Computed properties of In4Ga3Te6Se (P-1)

The starting structure is that of InTe (Fm-3m), with 3/7 of the In replaced by Ga and 1/7 of the Te replaced by Se in one ordered arrangement.

How was it computed?
The geometry is from r2SCAN (our DFT code, 500 eV cutoff) under symmetry constraints. Values from PBEsol (our DFT code) and the machine-learned potential MACE-MPA-0 follow a separate relaxation.

Computing times, on virtual CPUs of a shared AMD EPYC server
Method | k-points | One run
r2SCAN (our DFT code) | 7×4×3 | 2.2 min on 2 CPUs
r2SCAN (VASP) | 7×4×3 | not given
PBEsol (our DFT code) | 7×4×3 | 2.4 min on 1 CPU
r2SCAN+D3(BJ)-ATM (our DFT code) | 7×4×3 | 83 s on 2 CPUs
HSE06 (our DFT code) | 7×4×3 | 95 s on 8 CPUs
MACE-MPA-0 | n/a | under 1 s on 1 CPU
One run is the wall time to compute the 14-atom cell from scratch, at fixed geometry with those k-points, plus any analysis of its bands, orbitals and charges, which differs between methods.

The relaxed crystal lies within 0.1 Å of the higher symmetry C2/m. In a test of crystals so near a higher symmetry, about one in twenty had stopped over 1 meV per atom short of its minimum. The density of states is a broadened average over interpolated bands, and can be 20% or more from the value at the Fermi level itself.

Where are the atoms?
The crystal is triclinic (P-1). Its primitive cell in POSCAR format:
In4Ga3Te6Se
1.0
0.0101 -4.2924 0.0087
-9.2407 2.1678 0.0165
3.9102 0.0104 -9.6925
Ga Se In Te
3 1 4 6
Direct
0 0 0
0.2831 0.5662 0.8629
0.7169 0.4338 0.1371
0 0 0.5
0.4314 0.864 0.2893
0.8606 0.721 0.5688
0.1394 0.279 0.4312
0.5686 0.136 0.7107
0.8552 0.7114 0.0658
0.2848 0.5709 0.3532
0.7152 0.4291 0.6468
0.1448 0.2886 0.9342
0.5715 0.1442 0.2095
0.4285 0.8558 0.7905

What does the calculation predict?
Property | r2SCAN | PBEsol | MACE-MPA-0
Formation energy (eV/atom) | −0.329 | −0.271 | −0.311
Volume per atom (Å³) | 27.42 | 26.47 | 28.21
Bulk modulus (GPa) | n/a | 52 | 38
Density of states within 0.4 eV of E_F (states/eV per atom) | 0.43 | 0.44 | n/a
Shear modulus (GPa) | n/a | 21 | 18

It has no band gap in r2SCAN. It has none in HSE06 either.

What is known of its stability?
At 0 K, PBEsol finds no imaginary vibration at the zone centre.